Relaxed structures: InAl5

In InAl5, a fraction x of the In atoms was replaced by Mg. Every composition used one cell of 12 atoms with 2 of these sites, and the atoms and the lattice relaxed.

MgInAl10 (C2/m), relaxed in PBE (GPAW):
{"group": "C2/m", "cell": {"a": 9.696, "b": 8.8, "c": 5.118, "beta": 101.37}, "sites": [["Al", "4g", 0, 0.3304, 0], ["Al", "4h", 0, 0.1623, 0.5], ["Al", "4i", 0.248, 0, 0.7603], ["Al", "8j", 0.2462, 0.1729, 0.2513], ["In", "2d", 0, 0.5, 0.5], ["Mg", "2a", 0, 0, 0]]}

MgAl5 (C2/m), relaxed in PBE (GPAW):
{"group": "C2/m", "cell": {"a": 5.034, "b": 8.781, "c": 4.987, "beta": 108.46}, "sites": [["Al", "2d", 0, 0.5, 0.5], ["Al", "4g", 0, 0.3328, 0], ["Al", "4h", 0, 0.1706, 0.5], ["Mg", "2a", 0, 0, 0]]}
